Zr2RuPtGe2 (Pmc21)

Zr2RuPtGe2 was modelled from ZrNiGe (Pnma) by replacing Ni by Ru, then replacing 50% of the Ru by Pt in an ordered pattern.

Method
r2SCAN: meta-GGA DFT (VASP), gave the structure
PBEsol: plane-wave DFT (VASP), relaxed for itself
PET-OMat-S: machine-learned potential, relaxed for itself

Computing times, on virtual CPUs of a shared Intel Xeon server
Method | k-points | One run
r2SCAN (VASP) | 5×8×5 | not given
r2SCAN (GPAW) | 5×8×5 | 4.8 min on 8 CPUs
PBEsol (VASP) | 5×8×5 | not given
MS-PBEl (VASP) | 5×8×5 | not given
SCAN (VASP) | 5×8×5 | not given
PET-OMat-S | n/a | under 1 s on 1 CPU
One run is the wall time to compute the 12-atom cell from scratch, at fixed geometry with those k-points, plus any analysis of its bands, orbitals and charges, which differs between methods.

The density of states is a broadened average over interpolated bands, and can be 20% or more from the value at the Fermi level itself.

Properties
Property | r2SCAN | PBEsol | PET-OMat-S
Formation energy (eV/atom) | −0.939 | −0.918 | −0.859
Volume per atom (Å³) | 16.94 | 16.60 | 17.18
Bulk modulus (GPa) | n/a | n/a | 164
Density of states within 0.4 eV of E_F (states/eV per atom) | 0.56 | 0.59 | n/a

It has no band gap in r2SCAN, and the states at the Fermi level are mainly Zr d and Ru d.

Stability
At 0 K, PET-OMat-S finds no imaginary vibration in a supercell of 48 atoms. Its r2SCAN energy of mixing from ZrRuGe and ZrPtGe in the Pnma structure is +7 meV/atom.

Structure
The crystal is orthorhombic (Pmc21). Its primitive cell in fractional coordinates:
a, b, c = 6.646, 4.033, 7.582 Å; α, β, γ = 90°, 90°, 90°
Pt 0.6544 0.25 0.0692
Pt 0.1544 0.25 0.4308
Ru 0.359 0.75 0.9379
Ru 0.859 0.75 0.5621
Ge 0.7633 0.25 0.3937
Ge 0.2306 0.75 0.6264
Ge 0.7306 0.75 0.8736
Ge 0.2633 0.25 0.1063
Zr 0.517 0.25 0.6929
Zr 0.4756 0.75 0.3132
Zr 0.9756 0.75 0.1868
Zr 0.017 0.25 0.8071